Monoclinic Rb2AgAsO4 from first principles

The starting structure is that of Cs2NaAsO4 (P2_1/m), with Cs replaced by Rb and Na replaced by Ag.

How was it computed?
The geometry is from PBEsol (VASP, 520 eV cutoff) under symmetry constraints. Single-point runs followed with the hybrid HSE06@PBE (GPAW) and revTPSS (VASP).

Computing times, on virtual CPUs of a shared server
Method | k-points | One run
PBEsol (VASP) | 4×4×3 | not given
revTPSS (VASP) | 4×4×3 | not given
HSE06@PBE (GPAW) | 3×3×2 | 5 min on 6 CPUs
One run is the wall time to compute the 16-atom cell from scratch, at fixed geometry with those k-points, plus any analysis of its bands, orbitals and charges, which differs between methods.

A machine-learned potential finds that this structure, once disturbed, distorts and gains at least 34 meV per atom.

Where are the atoms?
The crystal is monoclinic (P21/m). Its primitive cell in fractional coordinates:
a, b, c = 5.889, 5.936, 8.049 Å; α, β, γ = 90°, 93.19°, 90°
O 0.3952 0.9836 0.8054
O 0.6048 0.4836 0.1946
O 0.6048 0.0164 0.1946
O 0.3952 0.5164 0.8054
O 0.9736 0.75 0.8242
O 0.2074 0.75 0.5292
O 0.0264 0.25 0.1758
O 0.7926 0.25 0.4708
As 0.7633 0.25 0.2579
As 0.2367 0.75 0.7421
Rb 0.8129 0.25 0.8143
Rb 0.1871 0.75 0.1857
Rb 0.2884 0.25 0.497
Rb 0.7116 0.75 0.503
Ag 0.6742 0.75 0.9921
Ag 0.3258 0.25 0.0079

Ag has 5 O at 2.28 to 2.57 Å; As has 4 O at 1.71 to 1.73 Å.

What does the calculation predict?
Property | Method and value
Band gap (eV) | PBEsol gives 1.41, HSE06@PBE gives 3.19, revTPSS gives 1.59
Formation energy (eV/atom) | PBEsol gives −1.374
Volume per atom (Å³) | PBEsol gives 17.56
Harmonic-mean electron mass (m_e) | PBEsol gives 0.388

In PBEsol the gap is nearly direct; the valence edge is mainly Ag d and O p. The machine-learned potential MACE-MPA-0 has no result, as it relaxes the parent to another structure.